Relaxed structures: Co3Ni4Cu3

Biaxial strain was applied to Co3Ni4Cu3 in the (0001) plane. Positive strain is tensile. Indices refer to the conventional cell of the ordered crystal (P3m1). The atoms and the rest of the lattice relaxed, so that the only stress is the imposed one.

Co3Ni4Cu3 (P3m1), -1% biaxial strain in the (0001) plane, spin-polarized, relaxed in PBEsol:
{"group": "P3m1", "cell": {"a": 2.442, "c": 20.35}, "sites": [["Co", "1a", 0, 0, 0.1523], ["Co", "1a", 0, 0, 0.5435], ["Co", "1c", "2/3", "1/3", 0.4482], ["Cu", "1a", 0, 0, 0.7504], ["Cu", "1a", 0, 0, 0.9527], ["Cu", "1c", "2/3", "1/3", 0.6467], ["Ni", "1a", 0, 0, 0.3498], ["Ni", "1c", "2/3", "1/3", 0.0551], ["Ni", "1c", "2/3", "1/3", 0.2498], ["Ni", "1c", "2/3", "1/3", 0.8515]]}

Co3Ni4Cu3 (P3m1), -2% biaxial strain in the (0001) plane, spin-polarized, relaxed in PBEsol:
{"group": "P3m1", "cell": {"a": 2.418, "c": 20.48}, "sites": [["Co", "1a", 0, 0, 0.1523], ["Co", "1a", 0, 0, 0.5435], ["Co", "1c", "2/3", "1/3", 0.4482], ["Cu", "1a", 0, 0, 0.7504], ["Cu", "1a", 0, 0, 0.9526], ["Cu", "1c", "2/3", "1/3", 0.6467], ["Ni", "1a", 0, 0, 0.3499], ["Ni", "1c", "2/3", "1/3", 0.055], ["Ni", "1c", "2/3", "1/3", 0.2499], ["Ni", "1c", "2/3", "1/3", 0.8514]]}

Co3Ni4Cu3 (P3m1), -3% biaxial strain in the (0001) plane, spin-polarized, relaxed in PBEsol:
{"group": "P3m1", "cell": {"a": 2.393, "c": 20.611}, "sites": [["Co", "1a", 0, 0, 0.1523], ["Co", "1a", 0, 0, 0.5435], ["Co", "1c", "2/3", "1/3", 0.4483], ["Cu", "1a", 0, 0, 0.7504], ["Cu", "1a", 0, 0, 0.9526], ["Cu", "1c", "2/3", "1/3", 0.6467], ["Ni", "1a", 0, 0, 0.35], ["Ni", "1c", "2/3", "1/3", 0.0549], ["Ni", "1c", "2/3", "1/3", 0.25], ["Ni", "1c", "2/3", "1/3", 0.8514]]}

Co3Ni4Cu3 (P3m1), -3% biaxial strain in the (0001) plane, other dimensions held, spin-polarized, relaxed in PBEsol:
{"group": "P3m1", "cell": {"a": 2.393, "c": 20.223}, "sites": [["Co", "1a", 0, 0, 0.1521], ["Co", "1a", 0, 0, 0.5442], ["Co", "1c", "2/3", "1/3", 0.4485], ["Cu", "1a", 0, 0, 0.7503], ["Cu", "1a", 0, 0, 0.9523], ["Cu", "1c", "2/3", "1/3", 0.6471], ["Ni", "1a", 0, 0, 0.35], ["Ni", "1c", "2/3", "1/3", 0.0544], ["Ni", "1c", "2/3", "1/3", 0.2499], ["Ni", "1c", "2/3", "1/3", 0.8513]]}
